Computed properties of B8NAs4Sb3 (P3m1)

This crystal was modelled from Ga8NAs4Sb3 (P3m1; itself made from GaAs by substitution) by replacing Ga by B.

PBEsol: plane-wave DFT (VASP), gave the structure
PET-OMat-S: machine-learned potential, relaxed for itself

Computing times, on virtual CPUs of a shared server
Method | k-points | One run
PBEsol (VASP) | 10×10×2 | 3.5 min on 1 CPU
PET-OMat-S | n/a | under 1 s on 1 CPU
One run is the wall time to compute the 16-atom cell from scratch, at fixed geometry with those k-points, plus any analysis of its bands, orbitals and charges, which differs between methods.

A machine-learned potential finds that this structure, once disturbed, distorts and gains at least 132 meV per atom. The density of states is a broadened average over interpolated bands, and can be 20% or more from the value at the Fermi level itself.

The crystal is trigonal (P3m1). Its primitive cell in POSCAR format:
B8NAs4Sb3
1.0
3.4277 0 0
-1.7138 2.9685 0
0 0 22.5726
N B As Sb
1 8 4 3
Direct
0 0 0.9698
0.6667 0.3333 0.2523
0 0 0.1124
0.6667 0.3333 0.4966
0 0 0.3737
0.6667 0.3333 0.7587
0 0 0.6191
0.6667 0.3333 0.9914
0 0 0.9014
0.6667 0.3333 0.0828
0.6667 0.3333 0.3432
0 0 0.4661
0.6667 0.3333 0.5892
0 0 0.2135
0 0 0.7202
0.6667 0.3333 0.8576

At 0 K, PET-OMat-S finds it unstable, with imaginary vibration at the zone centre (down to 307i cm⁻¹). In PBEsol it is unstable against its elements.

Method | Formation energy (eV/atom) | Volume per atom (Å³) | Density of states within 0.4 eV of E_F (states/eV per atom)
PBEsol | 0.334 | 14.35 | 0.09
PET-OMat-S | 0.361 | 14.77 | n/a

It has no band gap in PBEsol.